Relaxed structures: Cu2Si

In Cu2Si, every Cu atom was replaced by Zn, Pd or Pt. Each began in the structure of Cu2Si, and the atoms and the lattice relaxed within its symmetry.

Cu2Si (Immm), relaxed in rVV10 (VASP):
{"group": "Immm", "cell": {"a": 2.805, "b": 3.594, "c": 7.519}, "sites": [["Cu", "4i", 0, 0, 0.3327], ["Si", "2a", 0, 0, 0]]}

Cu2Si (Immm), relaxed in r2SCAN+D3(BJ) (our DFT code):
{"group": "Immm", "cell": {"a": 2.706, "b": 3.51, "c": 7.364}, "sites": [["Cu", "4i", 0, 0, 0.3331], ["Si", "2a", 0, 0, 0]]}

Cu2Si (Immm), relaxed in HISS (our DFT code):
{"group": "Immm", "cell": {"a": 2.721, "b": 3.604, "c": 7.464}, "sites": [["Cu", "4i", 0, 0, 0.3326], ["Si", "2a", 0, 0, 0]]}

Cu2Si (Immm), relaxed in HSE06 (our DFT code):
{"group": "Immm", "cell": {"a": 2.745, "b": 3.601, "c": 7.484}, "sites": [["Cu", "4i", 0, 0, 0.3326], ["Si", "2a", 0, 0, 0]]}

Cu2Si (Immm), relaxed in optB88-vdW (SIESTA):
{"group": "Immm", "cell": {"a": 2.817, "b": 3.592, "c": 7.515}, "sites": [["Cu", "4i", 0, 0, 0.332], ["Si", "2a", 0, 0, 0]]}

Zn2Si (Immm), relaxed in PBEsol (our DFT code) (doubtful: two programs disagree under PBEsol):
{"group": "Immm", "cell": {"a": 2.584, "b": 3.763, "c": 9.064}, "sites": [["Si", "2a", 0, 0, 0], ["Zn", "4i", 0, 0, 0.3308]]}

Zn2Si (Immm), relaxed in rVV10 (VASP) (doubtful: it relaxed to a cell whose proportions differ from the given one's by over 8%):
{"group": "Immm", "cell": {"a": 2.552, "b": 3.825, "c": 10.028}, "sites": [["Si", "2a", 0, 0, 0], ["Zn", "4i", 0, 0, 0.3323]]}

Zn2Si (Immm), relaxed in HISS (our DFT code):
{"group": "Immm", "cell": {"a": 2.559, "b": 3.864, "c": 9.3}, "sites": [["Si", "2a", 0, 0, 0], ["Zn", "4i", 0, 0, 0.3326]]}

Zn2Si (Immm), relaxed in HSE06 (our DFT code):
{"group": "Immm", "cell": {"a": 2.569, "b": 3.876, "c": 9.397}, "sites": [["Si", "2a", 0, 0, 0], ["Zn", "4i", 0, 0, 0.3326]]}

Pd2Si (started in Immm), relaxed in PBEsol (our DFT code):
{"group": "I4/mmm", "cell": {"a": 2.941, "c": 9.553}, "sites": [["Pd", "4e", 0, 0, 0.356], ["Si", "2a", 0, 0, 0]]}

Pd2Si (started in Immm), relaxed in rVV10 (VASP):
{"group": "I4/mmm", "cell": {"a": 3.0, "c": 9.804}, "sites": [["Pd", "4e", 0, 0, 0.3565], ["Si", "2a", 0, 0, 0]]}

Pd2Si (started in Immm), relaxed in r2SCAN+D3(BJ) (our DFT code):
{"group": "I4/mmm", "cell": {"a": 2.935, "c": 9.573}, "sites": [["Pd", "4e", 0, 0, 0.3563], ["Si", "2a", 0, 0, 0]]}

Pd2Si (started in Immm), relaxed in HISS (our DFT code):
{"group": "I4/mmm", "cell": {"a": 2.939, "c": 9.597}, "sites": [["Pd", "4e", 0, 0, 0.3577], ["Si", "2a", 0, 0, 0]]}

Pd2Si (started in Immm), relaxed in HSE06 (our DFT code):
{"group": "I4/mmm", "cell": {"a": 2.948, "c": 9.625}, "sites": [["Pd", "4e", 0, 0, 0.3576], ["Si", "2a", 0, 0, 0]]}

Pd2Si (started in Immm), relaxed in optB88-vdW (SIESTA):
{"group": "I4/mmm", "cell": {"a": 3.003, "c": 9.651}, "sites": [["Pd", "4e", 0, 0, 0.3551], ["Si", "2a", 0, 0, 0]]}

Pt2Si (Immm), unstable to distortion according to a learned potential, relaxed in r2SCAN (our DFT code):
{"group": "Immm", "cell": {"a": 2.906, "b": 3.01, "c": 9.89}, "sites": [["Pt", "4i", 0, 0, 0.3596], ["Si", "2a", 0, 0, 0]]}

Pt2Si (Immm), unstable to distortion according to a learned potential, relaxed in PBEsol (our DFT code):
{"group": "Immm", "cell": {"a": 2.876, "b": 3.038, "c": 9.769}, "sites": [["Pt", "4i", 0, 0, 0.3581], ["Si", "2a", 0, 0, 0]]}

Pd2Si (Immm), held on the lattice of Cu2Si, relaxed in r2SCAN (our DFT code):
{"group": "Immm", "cell": {"a": 2.738, "b": 3.537, "c": 7.399}, "sites": [["Pd", "4i", 0, 0, 0.3354], ["Si", "2a", 0, 0, 0]]}

Pd2Si (Immm), held on the lattice of Cu2Si, relaxed in PBEsol (our DFT code):
{"group": "Immm", "cell": {"a": 2.754, "b": 3.497, "c": 7.386}, "sites": [["Pd", "4i", 0, 0, 0.3354], ["Si", "2a", 0, 0, 0]]}

Pd2Si (Immm), held on the lattice of Cu2Si, relaxed in rVV10 (VASP):
{"group": "Immm", "cell": {"a": 2.806, "b": 3.593, "c": 7.518}, "sites": [["Pd", "4i", 0, 0, 0.335], ["Si", "2a", 0, 0, 0]]}

Pd2Si (Immm), held on the lattice of Cu2Si, relaxed in HISS (our DFT code):
{"group": "Immm", "cell": {"a": 2.721, "b": 3.603, "c": 7.463}, "sites": [["Pd", "4i", 0, 0, 0.3355], ["Si", "2a", 0, 0, 0]]}

Pd2Si (Immm), held on the lattice of Cu2Si, relaxed in HSE06 (our DFT code):
{"group": "Immm", "cell": {"a": 2.746, "b": 3.6, "c": 7.483}, "sites": [["Pd", "4i", 0, 0, 0.3354], ["Si", "2a", 0, 0, 0]]}
